Relaxed structures: CaLa4Au5

The outermost plane of Ca on both faces of a (110) film of CaLa4Au5 was replaced by Li, Sr or Y. The film has 40 atoms in its cell. They relaxed, at the in-plane lattice that an earlier step gave it.

A (110) film of CaLa4Au5, about 10 Å thick ({110} on the underlying cubic axes), relaxed in PBEsol:
40
Lattice="18.5584 0 0 0 5.215 0 0 0 20.7845" pbc="T T F"
La 7.428 2.608 6.315
La 11.13 2.608 6.315
La 3.669 2.608 6.37
La 14.89 2.608 6.37
Ca 0 2.608 6.602
Au 1.866 0 6.846
Au 5.558 0 6.765
Au 9.279 0 6.778
Au 13.001 0 6.765
Au 16.692 0 6.846
Au 5.574 2.608 8.723
Au 9.279 2.608 8.73
Au 12.984 2.608 8.723
Au 1.964 2.608 8.897
Au 16.595 2.608 8.897
Ca 0 0 9.209
La 3.722 0 9.208
La 7.43 0 9.236
La 11.128 0 9.236
La 14.837 0 9.208
La 7.43 2.608 11.548
La 11.128 2.608 11.548
Ca 0 2.608 11.576
La 3.722 2.608 11.576
La 14.837 2.608 11.576
Au 1.964 0 11.888
Au 16.595 0 11.888
Au 5.574 0 12.061
Au 9.279 0 12.054
Au 12.984 0 12.061
Au 1.866 2.608 13.939
Au 16.692 2.608 13.939
Au 5.558 2.608 14.02
Au 9.279 2.608 14.006
Au 13.001 2.608 14.02
Ca 0 0 14.183
La 3.669 0 14.415
La 14.89 0 14.415
La 7.428 0 14.47
La 11.13 0 14.47

A (110) film of CaLa4Au5, about 10 Å thick ({110} on the underlying cubic axes), relaxed in r2SCAN:
40
Lattice="18.5584 0 0 0 5.215 0 0 0 20.7845" pbc="T T F"
La 7.424 2.608 6.163
La 11.135 2.608 6.163
La 3.66 2.608 6.262
La 14.899 2.608 6.262
Au 5.551 0 6.638
Au 9.279 0 6.641
Au 13.007 0 6.638
Ca 0 2.608 6.555
Au 1.828 0 6.774
Au 16.73 0 6.774
Au 5.582 2.608 8.648
Au 9.279 2.608 8.641
Au 12.976 2.608 8.648
Au 1.961 2.608 8.879
Au 16.598 2.608 8.879
Ca 0 0 9.195
La 3.738 0 9.163
La 7.442 0 9.167
La 11.116 0 9.167
La 14.82 0 9.163
Ca 0 2.608 11.589
La 3.738 2.608 11.621
La 7.442 2.608 11.618
La 11.116 2.608 11.618
La 14.82 2.608 11.621
Au 1.961 0 11.905
Au 16.598 0 11.905
Au 5.582 0 12.136
Au 9.279 0 12.143
Au 12.976 0 12.136
Au 1.828 2.608 14.011
Au 16.73 2.608 14.011
Au 5.551 2.608 14.146
Au 9.279 2.608 14.143
Au 13.007 2.608 14.146
Ca 0 0 14.229
La 3.66 0 14.522
La 14.899 0 14.522
La 7.424 0 14.621
La 11.135 0 14.621

A (110) film of CaLa4Au5, about 10 Å thick ({110} on the underlying cubic axes), with Li for the outermost Ca, relaxed in PBEsol:
40
Lattice="18.5584 0 0 0 5.215 0 0 0 21.1572" pbc="T T F"
La 7.379 2.608 6.532
La 11.18 2.608 6.532
La 3.503 2.608 6.562
La 15.056 2.608 6.562
Au 5.497 0 6.928
Au 13.062 0 6.928
Au 9.279 0 6.989
Au 1.767 0 7.068
Au 16.792 0 7.068
Li 0 2.608 7.23
Au 5.5 2.608 8.885
Au 9.279 2.608 8.93
Au 13.059 2.608 8.885
Au 1.931 2.608 9.144
Au 16.627 2.608 9.144
Ca 0 0 9.414
La 3.689 0 9.352
La 7.401 0 9.41
La 11.157 0 9.41
La 14.87 0 9.352
Ca 0 2.608 11.743
La 7.401 2.608 11.747
La 11.157 2.608 11.747
La 3.689 2.608 11.805
La 14.87 2.608 11.805
Au 1.931 0 12.013
Au 16.627 0 12.013
Au 9.279 0 12.227
Au 5.5 0 12.272
Au 13.059 0 12.272
Li 0 0 13.928
Au 1.767 2.608 14.089
Au 16.792 2.608 14.089
Au 5.497 2.608 14.229
Au 9.279 2.608 14.168
Au 13.062 2.608 14.229
La 3.503 0 14.596
La 7.379 0 14.625
La 11.18 0 14.625
La 15.056 0 14.596

A (110) film of CaLa4Au5, about 10 Å thick ({110} on the underlying cubic axes), with Li for the outermost Ca, relaxed in r2SCAN:
40
Lattice="18.5584 0 0 0 5.215 0 0 0 21.1572" pbc="T T F"
La 7.362 2.608 6.379
La 11.197 2.608 6.379
La 3.453 2.608 6.463
La 15.106 2.608 6.463
Au 5.469 0 6.797
Au 13.089 0 6.797
Au 9.279 0 6.857
Au 1.641 0 6.989
Au 16.918 0 6.989
Li 0 2.608 7.227
Au 5.506 2.608 8.803
Au 9.279 2.608 8.836
Au 13.053 2.608 8.803
Au 1.931 2.608 9.146
Au 16.627 2.608 9.146
La 3.688 0 9.292
La 7.409 0 9.339
La 11.149 0 9.339
La 14.87 0 9.292
Ca 0 0 9.422
Ca 0 2.608 11.736
La 7.409 2.608 11.818
La 11.149 2.608 11.818
La 3.688 2.608 11.865
La 14.87 2.608 11.865
Au 1.931 0 12.012
Au 16.627 0 12.012
Au 9.279 0 12.321
Au 5.506 0 12.354
Au 13.053 0 12.354
Li 0 0 13.931
Au 1.641 2.608 14.168
Au 16.918 2.608 14.168
Au 9.279 2.608 14.3
Au 5.469 2.608 14.361
Au 13.089 2.608 14.361
La 3.453 0 14.694
La 15.106 0 14.694
La 7.362 0 14.778
La 11.197 0 14.778

A (110) film of CaLa4Au5, about 10 Å thick ({110} on the underlying cubic axes), with Sr for the outermost Ca, relaxed in PBEsol:
40
Lattice="18.5584 0 0 0 5.215 0 0 0 21.1572" pbc="T T F"
La 7.451 2.608 6.485
La 11.107 2.608 6.485
Sr 0 2.608 6.553
La 3.73 2.608 6.567
La 14.828 2.608 6.567
Au 9.279 0 6.947
Au 1.983 0 7.008
Au 5.579 0 6.967
Au 12.98 0 6.967
Au 16.576 0 7.008
Au 5.61 2.608 8.92
Au 9.279 2.608 8.909
Au 12.948 2.608 8.92
Au 1.96 2.608 9.065
Au 16.599 2.608 9.065
Ca 0 0 9.352
La 3.736 0 9.423
La 7.443 0 9.421
La 11.115 0 9.421
La 14.822 0 9.423
La 3.736 2.608 11.734
La 7.443 2.608 11.737
La 11.115 2.608 11.737
La 14.822 2.608 11.734
Ca 0 2.608 11.805
Au 1.96 0 12.092
Au 16.599 0 12.092
Au 5.61 0 12.237
Au 9.279 0 12.248
Au 12.948 0 12.237
Au 1.983 2.608 14.149
Au 16.576 2.608 14.149
Au 5.579 2.608 14.19
Au 9.279 2.608 14.211
Au 12.98 2.608 14.19
Sr 0 0 14.604
La 3.73 0 14.591
La 14.828 0 14.591
La 7.451 0 14.672
La 11.107 0 14.672

A (110) film of CaLa4Au5, about 10 Å thick ({110} on the underlying cubic axes), with Sr for the outermost Ca, relaxed in r2SCAN:
40
Lattice="18.5584 0 0 0 5.215 0 0 0 21.1572" pbc="T T F"
La 7.447 2.608 6.341
La 11.112 2.608 6.341
Sr 0 2.608 6.477
La 3.725 2.608 6.453
La 14.834 2.608 6.453
Au 5.577 0 6.843
Au 9.279 0 6.818
Au 12.981 0 6.843
Au 1.952 0 6.931
Au 16.606 0 6.931
Au 5.607 2.608 8.848
Au 9.279 2.608 8.826
Au 12.951 2.608 8.848
Au 1.957 2.608 9.041
Au 16.601 2.608 9.041
Ca 0 0 9.334
La 3.748 0 9.377
La 7.451 0 9.355
La 11.107 0 9.355
La 14.811 0 9.377
Ca 0 2.608 11.823
La 3.748 2.608 11.78
La 7.451 2.608 11.802
La 11.107 2.608 11.802
La 14.811 2.608 11.78
Au 1.957 0 12.117
Au 16.601 0 12.117
Au 5.607 0 12.309
Au 9.279 0 12.331
Au 12.951 0 12.309
Au 1.952 2.608 14.226
Au 16.606 2.608 14.226
Au 5.577 2.608 14.314
Au 9.279 2.608 14.339
Au 12.981 2.608 14.314
Sr 0 0 14.68
La 3.725 0 14.705
La 14.834 0 14.705
La 7.447 0 14.816
La 11.112 0 14.816

A (110) film of CaLa4Au5, about 10 Å thick ({110} on the underlying cubic axes), with Y for the outermost Ca, relaxed in PBEsol:
40
Lattice="18.5584 0 0 0 5.215 0 0 0 21.1572" pbc="T T F"
La 3.635 2.608 6.523
La 7.404 2.608 6.537
La 11.154 2.608 6.537
La 14.924 2.608 6.523
Y 0 2.608 6.913
Au 1.675 0 7.018
Au 5.546 0 6.955
Au 9.279 0 6.999
Au 13.012 0 6.955
Au 16.883 0 7.018
Au 5.514 2.608 8.917
Au 9.279 2.608 8.937
Au 13.044 2.608 8.917
Au 1.956 2.608 9.039
Au 16.603 2.608 9.039
La 3.688 0 9.374
La 7.415 0 9.44
La 11.144 0 9.44
La 14.871 0 9.374
Ca 0 0 9.476
Ca 0 2.608 11.681
La 7.415 2.608 11.717
La 11.144 2.608 11.717
La 3.688 2.608 11.784
La 14.871 2.608 11.784
Au 1.956 0 12.118
Au 16.603 0 12.118
Au 5.514 0 12.24
Au 9.279 0 12.221
Au 13.044 0 12.24
Au 1.675 2.608 14.139
Au 16.883 2.608 14.139
Y 0 0 14.245
Au 5.546 2.608 14.203
Au 9.279 2.608 14.158
Au 13.012 2.608 14.203
La 3.635 0 14.635
La 7.404 0 14.621
La 11.154 0 14.621
La 14.924 0 14.635

A (110) film of CaLa4Au5, about 10 Å thick ({110} on the underlying cubic axes), with Y for the outermost Ca, relaxed in r2SCAN:
40
Lattice="18.5584 0 0 0 5.215 0 0 0 21.1572" pbc="T T F"
La 3.629 2.608 6.42
La 7.405 2.608 6.377
La 11.153 2.608 6.377
La 14.93 2.608 6.42
Au 5.54 0 6.835
Au 13.019 0 6.835
Y 0 2.608 6.844
Au 1.677 0 6.939
Au 9.279 0 6.852
Au 16.882 0 6.939
Au 5.545 2.608 8.844
Au 9.279 2.608 8.842
Au 13.013 2.608 8.844
Au 1.947 2.608 9.013
Au 16.611 2.608 9.013
La 3.707 0 9.339
La 14.851 0 9.339
Ca 0 0 9.448
La 7.428 0 9.365
La 11.13 0 9.365
Ca 0 2.608 11.71
La 3.707 2.608 11.818
La 7.428 2.608 11.792
La 11.13 2.608 11.792
La 14.851 2.608 11.818
Au 1.947 0 12.144
Au 16.611 0 12.144
Au 5.545 0 12.313
Au 9.279 0 12.315
Au 13.013 0 12.313
Au 1.677 2.608 14.218
Au 16.882 2.608 14.218
Y 0 0 14.314
Au 5.54 2.608 14.322
Au 9.279 2.608 14.305
Au 13.019 2.608 14.322
La 3.629 0 14.737
La 14.93 0 14.737
La 7.405 0 14.78
La 11.153 0 14.78
